Hexagonal Ti2CuAg3 from first principles

This crystal was modelled from TiCu2 (P6/mmm) by replacing 75% of the Cu by Ag in an ordered pattern.

Structure relaxed by r2SCAN in our DFT code. Relaxed separately: the hybrid HSE06 (our DFT code), PBEsol (our DFT code) and the machine-learned potential PET-OMAD-S.

Computing times, on virtual CPUs of a shared AMD EPYC server
Method | k-points | One run
r2SCAN (our DFT code) | 10×10×7 | 70 s on 1 CPU
PBEsol (our DFT code) | 10×10×7 | 50 s on 1 CPU
MS1 (VASP) | 10×10×7 | not given
SCAN (VASP) | 10×10×7 | not given
HSE06 (our DFT code) | 8×8×6 | 87 s on 6 CPUs
HISS (our DFT code) | 8×8×6 | 79 s on 6 CPUs
PET-OMAD-S | n/a | under 1 s on 1 CPU
One run is the wall time to compute the 6-atom cell from scratch, at fixed geometry with those k-points, plus any analysis of its bands, orbitals and charges, which differs between methods.

HSE06 tends to make a metal's bands too wide and its moments too large, so a GGA is often nearer to measurement. The density of states is a broadened average over interpolated bands, and can be 20% or more from the value at the Fermi level itself.

The crystal is hexagonal (P-6m2). Its primitive cell in POSCAR format:
Ti2CuAg3
1.0
4.5577 0 0
-2.2788 3.9471 0
0 0 5.3259
Ti Ag Cu
2 3 1
Direct
0 0 0.9894
0 0 0.5106
0.3333 0.6667 0.25
0.3333 0.6667 0.75
0.6667 0.3333 0.25
0.6667 0.3333 0.75

Property | Method and value
Formation energy (eV/atom) | r2SCAN gives 0.091, HSE06 gives 0.150, PBEsol gives 0.028, PET-OMAD-S gives 0.026
Volume per atom (Å³) | r2SCAN gives 15.97, HSE06 gives 16.18, PBEsol gives 15.57, PET-OMAD-S gives 15.59
Bulk modulus (GPa) | HSE06 gives 117, PBEsol gives 136, PET-OMAD-S gives 132
Density of states within 0.4 eV of E_F (states/eV per atom) | r2SCAN gives 0.73, HSE06 gives 0.61, PBEsol gives 0.76
Shear modulus (GPa) | HSE06 gives 40, PBEsol gives 47, PET-OMAD-S gives 43
Debye temperature from elasticity (K) | HSE06 gives 292, PBEsol gives 312, PET-OMAD-S gives 300

It has no band gap in r2SCAN, and the states at the Fermi level are mainly Ti d. It has none in HSE06 or HISS either.

At 0 K, r2SCAN finds no imaginary vibration at the zone centre. In r2SCAN it is unstable against its elements.